Trigonal BaMnP2Se8 from first principles

The starting structure is a calculated one from the Alexandria database (agm004882583).

How was it computed?
The geometry is from r2SCAN (our DFT code, 500 eV cutoff) under symmetry constraints. Values from PBEsol (our DFT code) and the machine-learned potential SevenNet-l3i5 follow a separate relaxation.

Computing times, on virtual CPUs of a shared Intel Xeon server
Method | k-points | One run
r2SCAN (our DFT code) | 5×5×3 | 86 s on 2 CPUs
r2SCAN (VASP) | 5×5×3 | not given
PBEsol (our DFT code) | 5×5×3 | 80 s on 1 CPU
r2SCAN+rVV10 (our DFT code) | 5×5×3 | 54 s on 2 CPUs
HSE06 (VASP) | 3×3×2 | not given
HISS (our DFT code) | 3×3×2 | 2.9 min on 2 CPUs
SevenNet-l3i5 | n/a | under 1 s on 1 CPU
PBEsol+DMFT (w2dynamics) | 6×6×4 | not given
One run is the wall time to compute the 12-atom cell from scratch, at fixed geometry with those k-points, plus any analysis of its bands, orbitals and charges, which differs between methods. DMFT's k-points and times are for primitive cells, which can have fewer atoms, and one run covers its bands and all the iterations of its loop.

The formation energy's elemental references include antiferromagnetic fcc Mn and orthorhombic P. Bulk BaMnP2Se8 was computed with parallel spins. At its relaxed geometry under PBEsol, the lower of two antiparallel starts ends within 15 meV per magnetic atom, so the true order is left open. That test may not hold for r2SCAN, which finds much larger moments.

Where are the atoms?
{"space_group": "P-3 (No. 147)", "abc_angstrom": [6.225, 6.225, 9.046], "angles": [90, 90, 120], "sites": [["P", "2d", 0.3333, 0.6667, 0.2691], ["Mn", "1b", 0, 0, 0.5], ["Se", "2d", 0.3333, 0.6667, 0.0303], ["Se", "6g", 0.3241, 0.3109, 0.3303], ["Ba", "1a", 0, 0, 0]]}

What does the calculation predict?
Band gap (eV): r2SCAN gives 0.09, PBEsol gives 0.13
Formation energy (eV/atom): r2SCAN gives −0.606, PBEsol gives −0.478, SevenNet-l3i5 gives −0.472
Spin moment per atom (μB): r2SCAN gives 0.25, PBEsol gives 0.25
Volume per atom (Å³): r2SCAN gives 25.30, PBEsol gives 23.52, SevenNet-l3i5 gives 26.65
Bulk modulus (GPa): PBEsol gives 31, SevenNet-l3i5 gives 7

The r2SCAN gap is so narrow that the bands may be crossed or inverted. Dynamical mean-field theory (PBEsol+DMFT in w2dynamics; U = 6 eV and J = 0.76 eV on Mn d; a static U of 2 eV on P p and 3 eV on Se p) describes the paramagnet at 600 K. Such results depend on U and J, and a gap is typically 0.6 eV off. The paramagnet is an insulator, whose states are 2% Mn d just below the gap and 28% just above. It has a gap of about 0.5 eV and unscreened d moments of up to 3.5 μB.

What is known of its stability?
At 0 K, PBEsol finds no imaginary vibration at the zone centre.